BaSrBiAsO6 (R3)

BaSrBiAsO6 was derived from BaSrBiSbO6 (R3) by replacing Sb by As.

Structure relaxed by HSE06 in our DFT code. Relaxed separately: r2SCAN (our DFT code) and the machine-learned potential PET-OMat-S.

Computing times, on virtual CPUs of a shared AMD EPYC server
Method | k-points | One run
HSE06 (our DFT code) | 5×5×5 | 75 s on 2 CPUs
r2SCAN (our DFT code) | 5×5×5 | 49 s on 1 CPU
SCAN (VASP) | 5×5×5 | not given
TASK (VASP) | 5×5×5 | not given
LC-ωPBE (our DFT code) | 3×3×3 | 63 s on 1 CPU
PET-OMat-S | n/a | under 1 s on 1 CPU
One run is the wall time to compute the 10-atom cell from scratch, at fixed geometry with those k-points, plus any analysis of its bands, orbitals and charges, which differs between methods. Semilocal runs correct the energies, forces and stresses of LC-ωPBE (our DFT code) for a coarse k-mesh, and a single run's time leaves them out.

Spin-orbit coupling is left out of the properties listed below, though the crystal holds Bi.

The crystal is trigonal (R3). Its primitive cell in JSON:
{"lattice_angstrom": [[2.9311, 1.6923, 4.7004], [-2.9311, 1.6923, 4.7004], [0.0, -3.3846, 4.7004]], "species": ["O", "O", "O", "O", "O", "O", "Sr", "As", "Ba", "Bi"], "fractional": [[0.034, 0.5136, 0.4334], [0.4334, 0.034, 0.5136], [0.5136, 0.4334, 0.034], [0.9739, 0.0836, 0.4675], [0.4675, 0.9739, 0.0836], [0.0836, 0.4675, 0.9739], [0.4933, 0.4933, 0.4933], [0.2494, 0.2494, 0.2494], [0.0, 0.0, 0.0], [0.7487, 0.7487, 0.7487]]}

Band gap (eV): HSE06 gives 2.83, r2SCAN gives 2.19
Formation energy (eV/atom): HSE06 gives −1.933, r2SCAN gives −2.109
Volume per atom (Å³): HSE06 gives 13.99, r2SCAN gives 14.09, PET-OMat-S gives 14.64
Bulk modulus (GPa): PET-OMat-S gives 123

In HSE06 the gap is indirect. LC-ωPBE typically makes a semiconductor's gap 4.5 eV too wide. The hybrid LC-ωPBE in our DFT code disagrees on the band gap, giving 7.81 eV. Local-orbital PBEsol in the program CP2K disagrees on the band gap, giving 1.43 eV.

At 0 K, HSE06 finds no imaginary vibration at the zone centre, though the hybrid LC-ωPBE in our DFT code finds it unstable against strain.